Relaxed structures: AgGaO2

Biaxial strain was applied to AgGaO2 in the (100) plane. Positive strain is tensile. The atoms and the rest of the lattice relaxed, so that the only stress is the imposed one.

AgGaO2 (Pna21), relaxed in r2SCAN (VASP):
{"group": "Pna2_1", "cell": {"a": 5.526, "b": 7.177, "c": 5.527}, "sites": [["Ag", "4a", 0.0489, 0.1328, 0.003], ["Ga", "4a", 0.0652, 0.6245, 0.0044], ["O", "4a", 0.04, 0.5804, 0.3332], ["O", "4a", 0.1122, 0.1646, 0.4291]]}

AgGaO2 (Pna21), relaxed in PBEsol (VASP):
{"group": "Pna2_1", "cell": {"a": 5.457, "b": 7.088, "c": 5.551}, "sites": [["Ag", "4a", 0.0534, 0.1432, 0.01], ["Ga", "4a", 0.0704, 0.6244, 0.002], ["O", "4a", 0.0438, 0.5794, 0.3291], ["O", "4a", 0.101, 0.1574, 0.4286]]}

AgGaO2 (Pna21), -1% biaxial strain in the (100) plane, relaxed in r2SCAN (VASP):
{"group": "Pna2_1", "cell": {"a": 5.624, "b": 7.105, "c": 5.471}, "sites": [["Ag", "4a", 0.0446, 0.1169, 0.9976], ["Ga", "4a", 0.0563, 0.6239, 0.0077], ["O", "4a", 0.0413, 0.5879, 0.3418], ["O", "4a", 0.1307, 0.1722, 0.4226]]}

AgGaO2 (Pna21), -1% biaxial strain in the (100) plane, relaxed in PBEsol (VASP):
{"group": "Pna2_1", "cell": {"a": 5.558, "b": 7.017, "c": 5.496}, "sites": [["Ag", "4a", 0.0504, 0.1329, 0.0045], ["Ga", "4a", 0.0665, 0.6247, 0.0043], ["O", "4a", 0.0459, 0.5833, 0.3354], ["O", "4a", 0.1131, 0.1619, 0.4256]]}

AgGaO2 (Pna21), -0.5% biaxial strain in the (100) plane, relaxed in r2SCAN (VASP):
{"group": "Pna2_1", "cell": {"a": 5.578, "b": 7.141, "c": 5.499}, "sites": [["Ag", "4a", 0.0467, 0.1258, 0.0004], ["Ga", "4a", 0.0613, 0.6243, 0.0058], ["O", "4a", 0.041, 0.5836, 0.3371], ["O", "4a", 0.1208, 0.1679, 0.4264]]}

AgGaO2 (Pna21), -0.5% biaxial strain in the (100) plane, relaxed in PBEsol (VASP):
{"group": "Pna2_1", "cell": {"a": 5.503, "b": 7.052, "c": 5.524}, "sites": [["Ag", "4a", 0.0531, 0.1404, 0.0081], ["Ga", "4a", 0.0698, 0.6248, 0.0024], ["O", "4a", 0.045, 0.5804, 0.3311], ["O", "4a", 0.1049, 0.1584, 0.428]]}

AgGaO2 (Pna21), +0.5% biaxial strain in the (100) plane, relaxed in r2SCAN (VASP):
{"group": "Pna2_1", "cell": {"a": 5.48, "b": 7.212, "c": 5.554}, "sites": [["Ag", "4a", 0.05, 0.1368, 0.005], ["Ga", "4a", 0.0669, 0.6243, 0.0037], ["O", "4a", 0.0389, 0.5786, 0.3305], ["O", "4a", 0.107, 0.1628, 0.4304]]}

AgGaO2 (Pna21), +0.5% biaxial strain in the (100) plane, relaxed in PBEsol (VASP):
{"group": "Pna2_1", "cell": {"a": 5.413, "b": 7.123, "c": 5.579}, "sites": [["Ag", "4a", 0.0542, 0.1457, 0.0118], ["Ga", "4a", 0.0714, 0.6239, 0.0015], ["O", "4a", 0.0424, 0.5786, 0.3272], ["O", "4a", 0.097, 0.1565, 0.4291]]}

AgGaO2 (Pna21), +1% biaxial strain in the (100) plane, relaxed in r2SCAN (VASP):
{"group": "Pna2_1", "cell": {"a": 5.435, "b": 7.248, "c": 5.582}, "sites": [["Ag", "4a", 0.0505, 0.1397, 0.0069], ["Ga", "4a", 0.0674, 0.624, 0.0033], ["O", "4a", 0.0379, 0.5775, 0.3285], ["O", "4a", 0.1033, 0.1618, 0.4311]]}

AgGaO2 (Pna21), +1% biaxial strain in the (100) plane, relaxed in PBEsol (VASP):
{"group": "Pna2_1", "cell": {"a": 5.371, "b": 7.158, "c": 5.607}, "sites": [["Ag", "4a", 0.0549, 0.1474, 0.0135], ["Ga", "4a", 0.0717, 0.6234, 0.0013], ["O", "4a", 0.0409, 0.5781, 0.3257], ["O", "4a", 0.0939, 0.1562, 0.4292]]}

AgGaO2 (Pna21), +1% biaxial strain in the (100) plane, other dimensions held, relaxed in r2SCAN (VASP):
{"group": "Pna2_1", "cell": {"a": 5.526, "b": 7.248, "c": 5.582}, "sites": [["Ag", "4a", 0.0513, 0.1348, 0.0042], ["Ga", "4a", 0.065, 0.6243, 0.0042], ["O", "4a", 0.0381, 0.5788, 0.3308], ["O", "4a", 0.111, 0.1647, 0.4305]]}

AgGaO2 (Pna21), +1% biaxial strain in the (100) plane, other dimensions held, relaxed in PBEsol (VASP):
{"group": "Pna2_1", "cell": {"a": 5.457, "b": 7.158, "c": 5.607}, "sites": [["Ag", "4a", 0.0547, 0.1434, 0.0109], ["Ga", "4a", 0.069, 0.6239, 0.0022], ["O", "4a", 0.0416, 0.5791, 0.3278], ["O", "4a", 0.1017, 0.1586, 0.4288]]}
